Relaxed structures: Ba2CaFeO6

Films of Ba2CaFeO6 with (110) faces were cut to different thicknesses. Each has the bulk's composition, and bare surfaces. The in-plane lattice was held at the bulk's, and all atoms relaxed.

The (110) surface of Ba2CaFeO6 (Fm-3m), 5.8 Å film, spin-polarized, relaxed in PBEsol:
20
Lattice="5.7718 0 0 0 8.1625 0 0 0 18.4836" pbc="T T F"
O 1.521 0 6.826
O 4.251 0 6.826
Ca 2.886 4.081 7.697
Fe 2.886 0 7.777
O 2.886 1.884 7.846
O 2.886 6.278 7.846
Ba 0 1.872 8.05
Ba 0 6.291 8.05
O 1.288 4.081 9.129
O 4.484 4.081 9.129
O 1.598 0 9.354
O 4.174 0 9.354
Ba 2.886 2.21 10.434
Ba 2.886 5.953 10.434
O 0 2.197 10.637
O 0 5.965 10.637
Fe 0 4.081 10.706
Ca 0 0 10.787
O 1.365 4.081 11.657
O 4.407 4.081 11.657

The (110) surface of Ba2CaFeO6 (Fm-3m), 8.7 Å film, spin-polarized, relaxed in PBEsol:
30
Lattice="5.7718 0 0 0 8.1625 0 0 0 21.3695" pbc="T T F"
O 1.552 0 6.631
O 4.219 0 6.631
Fe 2.886 0 7.755
O 2.886 1.885 7.801
O 2.886 6.278 7.801
Ba 0 1.848 7.93
Ca 2.886 4.081 7.926
Ba 0 6.314 7.93
O 1.557 0 9.12
O 4.215 0 9.12
O 1.285 4.081 9.334
O 4.487 4.081 9.334
Ca 0 0 10.685
Ba 2.886 2.004 10.685
O 0 2.248 10.685
Fe 0 4.081 10.685
O 0 5.915 10.685
Ba 2.886 6.159 10.685
O 1.285 4.081 12.036
O 4.487 4.081 12.036
O 1.557 0 12.25
O 4.215 0 12.25
Ba 0 1.848 13.44
Ca 2.886 4.081 13.444
Ba 0 6.314 13.44
Fe 2.886 0 13.614
O 2.886 1.885 13.569
O 2.886 6.278 13.569
O 1.552 0 14.738
O 4.219 0 14.738

The (110) surface of Ba2CaFeO6 (Fm-3m), 11.5 Å film, spin-polarized, relaxed in PBEsol:
40
Lattice="5.7718 0 0 0 8.1625 0 0 0 24.2555" pbc="T T F"
O 1.56 0 6.69
O 4.212 0 6.69
Fe 2.886 0 7.83
O 2.886 1.866 7.838
Ca 2.886 4.081 7.843
O 2.886 6.296 7.838
Ba 0 1.845 7.973
Ba 0 6.317 7.973
O 1.563 0 9.203
O 4.209 0 9.203
O 1.277 4.081 9.217
O 4.494 4.081 9.217
O 0 2.241 10.619
Fe 0 4.081 10.611
O 0 5.921 10.619
Ba 2.886 2.02 10.691
Ba 2.886 6.143 10.691
Ca 0 0 10.816
O 1.309 4.081 11.87
O 4.463 4.081 11.87
O 1.577 0 12.386
O 4.195 0 12.386
Ca 2.886 4.081 13.44
Fe 2.886 0 13.645
O 2.886 1.84 13.637
Ba 0 2.062 13.565
Ba 0 6.101 13.565
O 2.886 6.322 13.637
O 1.609 0 15.039
O 4.163 0 15.039
O 1.323 4.081 15.053
O 4.449 4.081 15.053
Ba 2.886 2.236 16.283
Ba 2.886 5.927 16.283
Ca 0 0 16.413
O 0 2.215 16.417
Fe 0 4.081 16.426
O 0 5.947 16.417
O 1.326 4.081 17.566
O 4.446 4.081 17.566
